Relaxed structures: CoPt3Ni3

In CoPt3Ni3, a fraction x of the Pt atoms was replaced by Ru. Every composition used one cell of 7 atoms with 3 of these sites, and the atoms and the lattice relaxed.

CoPt3Ni3 (Imm2), spin-polarized, relaxed in r2SCAN:
{"group": "Imm2", "cell": {"a": 2.666, "b": 3.606, "c": 18.736}, "sites": [["Co", "2a", 0, 0, 0.7236], ["Ni", "2a", 0, 0, 0.2878], ["Ni", "2a", 0, 0, 0.8509], ["Ni", "2a", 0, 0, 0.9948], ["Pt", "2a", 0, 0, 0.1539], ["Pt", "2a", 0, 0, 0.4217], ["Pt", "2a", 0, 0, 0.5673]]}

CoPt3Ni3 (Imm2), spin-polarized, relaxed in HSE06:
{"group": "Imm2", "cell": {"a": 2.723, "b": 3.633, "c": 19.023}, "sites": [["Co", "2a", 0, 0, 0.7207], ["Ni", "2a", 0, 0, 0.289], ["Ni", "2a", 0, 0, 0.8516], ["Ni", "2a", 0, 0, 0.9975], ["Pt", "2a", 0, 0, 0.1516], ["Pt", "2a", 0, 0, 0.4226], ["Pt", "2a", 0, 0, 0.567]]}

CoRuPt2Ni3 (Imm2), spin-polarized, relaxed in PBEsol:
{"group": "Imm2", "cell": {"a": 2.625, "b": 3.609, "c": 18.181}, "sites": [["Co", "2a", 0, 0, 0.7217], ["Ni", "2a", 0, 0, 0.0001], ["Ni", "2a", 0, 0, 0.2853], ["Ni", "2a", 0, 0, 0.8521], ["Pt", "2a", 0, 0, 0.1473], ["Pt", "2a", 0, 0, 0.4247], ["Ru", "2a", 0, 0, 0.5689]]}

CoRu2PtNi3 (Imm2), spin-polarized, relaxed in PBEsol:
{"group": "Imm2", "cell": {"a": 2.603, "b": 3.574, "c": 18.007}, "sites": [["Co", "2a", 0, 0, 0.7187], ["Ni", "2a", 0, 0, 0.2873], ["Ni", "2a", 0, 0, 0.8543], ["Ni", "2a", 0, 0, 0.9927], ["Pt", "2a", 0, 0, 0.5711], ["Ru", "2a", 0, 0, 0.1525], ["Ru", "2a", 0, 0, 0.4234]]}

CoRu3Ni3 (Imm2), spin-polarized, relaxed in r2SCAN:
{"group": "Imm2", "cell": {"a": 2.599, "b": 3.615, "c": 17.92}, "sites": [["Co", "2a", 0, 0, 0.7222], ["Ni", "2a", 0, 0, 0.2849], ["Ni", "2a", 0, 0, 0.8558], ["Ni", "2a", 0, 0, 0.9957], ["Ru", "2a", 0, 0, 0.1429], ["Ru", "2a", 0, 0, 0.4267], ["Ru", "2a", 0, 0, 0.5718]]}
